Magnetic moments of Eu10RuAu3 (P63/mmc)

The starting structure is that of Y10RuCd3 (P63/mmc), with Y replaced by Eu, and Cd replaced by Au.

VASP relaxed the atoms and the lattice in PBE+U, with PBE PAW potentials (Ru_pv, Eu, Au), a 520 eV cutoff, Gaussian smearing of 0.1 eV, U = 6 eV on Eu f and 3×3×3 k-points along the computed cell's own vectors. The spins are collinear and spin–orbit coupling is left out, so no moment has an orbital part. An atom's moment is the part within a sphere round it, so the atoms' moments needn't add up to the cell's.

Computing times, on virtual CPUs of a shared Intel Xeon server
Method | k-points | Work | Runs | Total CPU time
PBE+U (VASP) | 3×3×3 | 1 cell of 28 atoms, relaxed | 3 | 40 h
A total includes any relaxation, mostly from another method's geometry, and further runs for band edges, spin states, other properties or references, whose cells and meshes can differ.

The PBE+U formation energy is against the pure elements, each relaxed by the same method, and has no fitted corrections. In a test on known compounds, such values lay typically 0.05 eV per atom from measured enthalpies, and over 0.18 in one case of ten. It doesn't show whether the crystal is stable against other compounds.

The crystal is hexagonal, P63/mmc (No. 194), with a = 10.348 Å, c = 10.022 Å. These and the sites are of the conventional cell, and the computed one has 28 atoms.

Element | Site | Position | Spin moment in PBE+U (μB)
Ru | 2c | 1/3, 2/3, 1/4 | −0.28
Eu | 2a | 0, 0, 0 | 6.80
Eu | 12k | 0.2057, 0.4114, 0.0639 | 6.82
Eu | 6h | 0.5389, 0.0777, 1/4 | 6.85
Au | 6h | 0.2566, 0.1283, 1/4 | −0.01

Net spin moment of the 28-atom cell: PBE+U gives 148.33 μB
Formation energy: PBE+U gives −0.303 eV/atom
Volume: PBE+U gives 33.19 Å³ per atom

In PBE+U the state given has parallel spins, and no gap or one of under 0.1 eV. Its spins started with sizes of 7 μB on Eu. The crystal was relaxed from a start with parallel spins. No other order was tried, so the true one is left open. The relaxation kept the symmetry of the atoms and their starting spins. Any distortions of under 0.02 Å were then averaged out.